Relaxed structures: In3Ga2P4As

One point defect at a time was put into In3Ga2P4As: As-on-P antisite (site 3 of 4); As-on-P antisite (site 4 of 4); Ga vacancy (next to 4 P). The perfect cell has 30 atoms. Its lattice was held, and the atoms relaxed.

In3Ga2P4As (Cm), relaxed in PBEsol (VASP):
{"group": "Cm", "cell": {"a": 7.04, "b": 4.064, "c": 16.786, "beta": 98.04}, "sites": [["As", "2a", 0.1468, 0, 0.441], ["Ga", "2a", 0.0006, 0, 0.002], ["Ga", "2a", 0.2976, 0.5, 0.3932], ["In", "2a", 0.102, 0.5, 0.8064], ["In", "2a", 0.2001, 0, 0.5993], ["In", "2a", 0.3992, 0, 0.1975], ["P", "2a", 0.0517, 0.5, 0.6539], ["P", "2a", 0.2507, 0.5, 0.2519], ["P", "2a", 0.348, 0, 0.0442], ["P", "2a", 0.4534, 0.5, 0.8606]]}

A neutral As-on-P antisite (site 3 of 4) in In3Ga2P4As (Cm), 30-atom cell, relaxed in PBEsol (VASP):
30
Lattice="-6.0964 -3.5198 0 -6.0964 3.5198 0 2.0321 -1.1733 -16.6216" pbc="T T T"
Ga -6.096 -1.172 -16.602
Ga -2.035 -1.172 -16.599
Ga -4.065 2.345 -16.602
P -4.065 -2.353 -15.907
P -8.123 -2.342 -15.907
P -6.103 1.177 -15.907
In -4.064 -2.403 -13.368
In -8.08 -2.319 -13.368
In -6.143 1.2 -13.368
P -8.128 0 -12.427
As -4.063 -0.001 -12.438
P 0.001 -0.001 -12.427
Ga -8.129 0.001 -10.079
Ga -0.001 0 -10.079
Ga -4.065 0 -10.017
As -10.161 -1.163 -9.272
As -6.106 -1.178 -9.272
As -2.025 -1.178 -9.272
In -10.158 -1.165 -6.648
In -6.102 -1.18 -6.648
In -2.026 -1.177 -6.648
P -6.09 1.169 -5.752
P -4.063 -2.342 -5.744
P -2.035 1.169 -5.744
In -4.065 -2.345 -3.215
In -6.096 1.173 -3.226
In -2.034 1.173 -3.215
P -8.126 0.002 -2.326
P -4.068 0.002 -2.322
P -0.001 -0.003 -2.326

A neutral As-on-P antisite (site 4 of 4) in In3Ga2P4As (Cm), 30-atom cell, relaxed in PBEsol (VASP):
30
Lattice="-6.0964 -3.5198 0 -6.0964 3.5198 0 2.0321 -1.1733 -16.6216" pbc="T T T"
Ga -4.012 -4.661 -16.61
Ga -6.098 -1.234 -16.61
Ga -2.086 -1.142 -16.61
P -4.065 -2.346 -15.886
As -6.097 1.174 -15.887
P -2.033 1.174 -15.886
In -4.063 -2.347 -13.337
In -6.096 1.173 -13.277
In -2.032 1.173 -13.337
P -6.095 -3.508 -12.418
P -8.138 -0.007 -12.418
P -4.054 -0.006 -12.418
Ga -6.096 -3.51 -10.074
Ga -8.137 -0.005 -10.074
Ga -4.058 -0.003 -10.074
As -6.097 -1.167 -9.283
As -2.028 -1.176 -9.291
As -4.07 2.344 -9.283
In -6.095 -1.172 -6.657
In -2.029 -1.175 -6.668
In -4.064 2.345 -6.657
P -4.059 -2.346 -5.76
P -6.097 1.174 -5.755
P -2.03 1.168 -5.76
In -4.062 -2.344 -3.231
In -6.1 1.176 -3.227
In -2.033 1.17 -3.231
P -6.091 -3.515 -2.334
P -8.13 -0.008 -2.334
P -4.071 0.004 -2.334

A neutral Ga vacancy (next to 4 P) in In3Ga2P4As (Cm), 30-atom cell, relaxed in PBEsol (VASP):
29
Lattice="-6.0964 -3.5198 0 -6.0964 3.5198 0 2.0321 -1.1733 -16.6216" pbc="T T T"
Ga -6.099 -1.176 -16.61
Ga -2.031 -1.169 -16.61
P -4.062 -2.344 -16.023
P -6.097 1.17 -16.023
P -2.026 1.17 -16.011
In -4.061 -2.367 -13.479
In -6.076 1.18 -13.479
In -2.032 1.173 -13.473
P -8.12 -0.003 -12.506
P -4.058 -0.006 -12.506
P 0.009 -0.005 -12.488
Ga -8.121 0.002 -10.137
Ga -4.062 -0.008 -10.137
Ga -0.001 0 -10.116
As -6.093 -1.167 -9.292
As -2.036 -1.179 -9.292
As -4.054 2.34 -9.304
In -6.098 -1.161 -6.621
In -2.043 -1.178 -6.621
In -4.058 2.343 -6.63
P -4.087 -2.36 -5.683
P -6.096 1.2 -5.683
P -2.014 1.163 -5.686
In -4.211 -2.419 -3.097
In -1.904 1.099 -3.105
In -6.107 1.336 -3.097
P -8.139 0.004 -2.35
P -4.073 0.007 -2.35
P -0.015 0.009 -1.726
